Computed properties of CrNi4Au3 (I4/mmm)

CrNi4Au3 was built from CrPt4Cu3 (I4/mmm) by replacing Cu by Au, then replacing Pt by Ni.

VASP relaxed the cell in PBEsol, with PBE PAW potentials (Cr_pv, Ni, Au), a 500 eV cutoff, Gaussian smearing of 0.1 eV. A copy was also relaxed with the machine-learned potential PET-OMat-S and r2SCAN (VASP).

Computing times, on virtual CPUs of a shared Intel Xeon server
Method | k-points | One run
PBEsol (VASP) | 9×9×9 | not given
r2SCAN (VASP) | 9×9×9 | not given
PET-OMat-S | n/a | under 1 s on 1 CPU
PBEsol+DMFT (w2dynamics) | 10×10×10 | 10 min on 8 CPUs
One run is the wall time to compute the 8-atom cell from scratch, at fixed geometry with those k-points, plus any analysis of its bands, orbitals and charges, which differs between methods. DMFT's k-points and times are for primitive cells, which can have fewer atoms, and one run covers its bands and all the iterations of its loop.

The anisotropy is the energy with the spins across an axis, as a mean over such directions, less that with them along it. Here that axis is the crystal's main axis of symmetry. It is the spin-orbit part alone, with no dipolar or shape energy, for a perfectly ordered crystal at 0 K, from the magnetic force theorem on a finer k-mesh than the one listed (in the first method, 17×17×17). In tests on 17 metals, PBEsol gave the measured sign for 16, but came within a factor of two for only 10. The spins were started parallel, and another order may lie lower.

The crystal is tetragonal (I4/mmm). Its primitive cell in extended XYZ format, in Å:
8
Lattice="-3.8417 0 0 0 3.8417 0 1.9208 -1.9208 -7.1009" pbc="T T T"
Cr 0 0 0
Au -1.921 1.921 0
Au -1.921 1.921 -3.549
Au 0 0 -3.552
Ni -1.921 0 -5.404
Ni 0 1.921 -1.696
Ni 0 1.921 -5.404
Ni -1.921 0 -1.696

At 0 K, PET-OMat-S finds no imaginary vibration in a supercell of 32 atoms. In PBEsol it is unstable against its elements.

Property | PBEsol | PET-OMat-S | r2SCAN
Formation energy (eV/atom) | 0.090 | 0.095 | n/a
Spin moment per atom (μB) | 0.37 | n/a | 0.75
Volume per atom (Å³) | 13.10 | 13.58 | n/a
Magnetocrystalline anisotropy (positive for an easy axis), in meV/atom | −0.008 | n/a | n/a

It has no band gap in PBEsol, and the states at the Fermi level are mainly Ni d and Cr d. Dynamical mean-field theory (PBEsol+DMFT in w2dynamics; U = 4.5 eV and J = 0.7 eV on Cr d; U = 8.5 eV and J = 0.93 eV on Ni d) describes the paramagnet at 600 K. Such results depend on U and J. The paramagnet is a metal whose carriers scatter off the localised d electrons of Cr, so no mass enhancement is given. It has unscreened d moments of up to 3.8 μB.